In2SeS (Imm2)

The starting structure is that of InSe (P6_3/mmc), with 1/2 of the Se replaced by S in one ordered arrangement.

Structure relaxed by r2SCAN+D3(BJ) in our DFT code. Also run on that structure: the hybrid HSE06+D3(BJ) (our DFT code). Relaxed separately: rVV10 (our DFT code).

Computing times, on virtual CPUs of a shared AMD EPYC server
Method | k-points | One run
r2SCAN+D3(BJ) (our DFT code) | 6×6×6 | 3.1 min on 2 CPUs
r2SCAN+D3(BJ) (VASP) | 6×6×6 | not given
rVV10 (our DFT code) | 6×6×6 | 2 min on 2 CPUs
r2SCAN+rVV10 (VASP) | 6×6×6 | not given
mTASK (VASP) | 6×6×6 | not given
HISS (our DFT code) | 4×4×4 | 95 s on 8 CPUs
HSE06+D3(BJ) (our DFT code) | 4×4×4 | 1.8 min on 8 CPUs
One run is the wall time to compute the 16-atom cell from scratch, at fixed geometry with those k-points, plus any analysis of its bands, orbitals and charges, which differs between methods. Semilocal runs correct the energies, forces and stresses of HISS (our DFT code) and HSE06+D3(BJ) (our DFT code) for a coarse k-mesh, and a single run's time leaves them out.

The formation energy's elemental references include the S8 molecule. The HSE06+D3(BJ) k-mesh is coarse, which can put its gap about 0.05 eV off.

Property | Method and value
Band gap (eV) | r2SCAN+D3(BJ) gives 1.08, HSE06+D3(BJ) gives 1.44, rVV10 gives 0.20
Formation energy (eV/atom) | r2SCAN+D3(BJ) gives −0.711, rVV10 gives −0.545
Volume per atom (Å³) | r2SCAN+D3(BJ) gives 28.12, rVV10 gives 29.18
Bulk modulus (GPa) | rVV10 gives 29

In r2SCAN+D3(BJ) the gap is direct; the valence edge is mainly Se p and S p. mTASK in the program VASP disagrees on the band gap, giving 1.98 eV. The hybrid HISS in our DFT code disagrees on the band gap, giving 1.80 eV.

At 0 K, rVV10 finds no imaginary vibration at the zone centre.

The crystal is orthorhombic (Imm2). Its primitive cell in POSCAR format:
In2SeS
1.0
-3.9483 0 0
0 0 -6.8243
1.9742 -16.6992 -3.4122
S Se In
4 4 8
Direct
0.8256 0.847 0.6511
0.9244 0.4023 0.8488
0.1744 0.4981 0.3489
0.0756 0.251 0.1512
0.4194 0.9069 0.8388
0.6693 0.0053 0.3387
0.5806 0.7457 0.1612
0.3307 0.344 0.6613
0.2921 0.0456 0.5841
0.0417 0.6155 0.0834
0.9583 0.6989 0.9166
0.2086 0.1337 0.4172
0.7914 0.5508 0.5828
0.5418 0.1211 0.0836
0.4582 0.2047 0.9164
0.7079 0.6297 0.4159